Relaxed structures: Sc2In3AlN6

Biaxial strain was applied to Sc2In3AlN6 in the (001) plane. Positive strain is tensile. Indices refer to the conventional cell of the ordered crystal (Cm). The atoms and the rest of the lattice relaxed, so that the only stress is the imposed one.

Sc2In3AlN6 (Cm), -1.2% biaxial strain in the (001) plane, relaxed in PBE (VASP):
{"group": "Cm", "cell": {"a": 16.516, "b": 3.179, "c": 5.624, "beta": 108.73}, "sites": [["Al", "2a", 0.3311, 0, 0.658], ["In", "2a", 0.1714, 0, 0.8367], ["In", "2a", 0.496, 0.5, 0.9949], ["In", "2a", 0.499, 0, 0.5018], ["N", "2a", 0.085, 0.5, 0.9182], ["N", "2a", 0.0856, 0, 0.416], ["N", "2a", 0.2539, 0, 0.2705], ["N", "2a", 0.2597, 0.5, 0.7401], ["N", "2a", 0.4059, 0.5, 0.5869], ["N", "2a", 0.4094, 0, 0.0704], ["Sc", "2a", 0.169, 0.5, 0.3392], ["Sc", "2a", 0.334, 0.5, 0.1676]]}

Sc2In3AlN6 (Cm), -2.4% biaxial strain in the (001) plane, relaxed in PBE (VASP):
{"group": "Cm", "cell": {"a": 16.315, "b": 3.141, "c": 5.684, "beta": 108.05}, "sites": [["Al", "2a", 0.3291, 0, 0.6448], ["In", "2a", 0.1715, 0, 0.8338], ["In", "2a", 0.4954, 0.5, 0.9943], ["In", "2a", 0.4987, 0, 0.5028], ["N", "2a", 0.0854, 0.5, 0.9198], ["N", "2a", 0.0862, 0, 0.4189], ["N", "2a", 0.254, 0, 0.2704], ["N", "2a", 0.2604, 0.5, 0.7398], ["N", "2a", 0.4054, 0.5, 0.5899], ["N", "2a", 0.4121, 0, 0.0848], ["Sc", "2a", 0.1678, 0.5, 0.3361], ["Sc", "2a", 0.3341, 0.5, 0.1646]]}

Sc2In3AlN6 (Cm), -3.6% biaxial strain in the (001) plane, relaxed in PBE (VASP):
{"group": "Cm", "cell": {"a": 16.115, "b": 3.102, "c": 5.779, "beta": 107.05}, "sites": [["Al", "2a", 0.3263, 0, 0.6284], ["In", "2a", 0.1708, 0, 0.8268], ["In", "2a", 0.4937, 0.5, 0.9893], ["In", "2a", 0.498, 0, 0.5014], ["N", "2a", 0.0865, 0.5, 0.9263], ["N", "2a", 0.0877, 0, 0.4261], ["N", "2a", 0.2547, 0, 0.2736], ["N", "2a", 0.262, 0.5, 0.7433], ["N", "2a", 0.4057, 0.5, 0.5944], ["N", "2a", 0.4158, 0, 0.103], ["Sc", "2a", 0.1656, 0.5, 0.3289], ["Sc", "2a", 0.3333, 0.5, 0.1584]]}

Sc2In3AlN6 (Cm), -3.6% biaxial strain in the (001) plane, other dimensions held, relaxed in PBE (VASP):
{"group": "Cm", "cell": {"a": 16.115, "b": 3.102, "c": 5.563, "beta": 108.73}, "sites": [["Al", "2a", 0.3315, 0, 0.6599], ["In", "2a", 0.1722, 0, 0.8364], ["In", "2a", 0.4967, 0.5, 0.996], ["In", "2a", 0.4981, 0, 0.5018], ["N", "2a", 0.0851, 0, 0.4162], ["N", "2a", 0.0855, 0.5, 0.9186], ["N", "2a", 0.2539, 0, 0.2707], ["N", "2a", 0.26, 0.5, 0.7395], ["N", "2a", 0.4059, 0.5, 0.5868], ["N", "2a", 0.4089, 0, 0.0679], ["Sc", "2a", 0.1685, 0.5, 0.3383], ["Sc", "2a", 0.3337, 0.5, 0.1679]]}
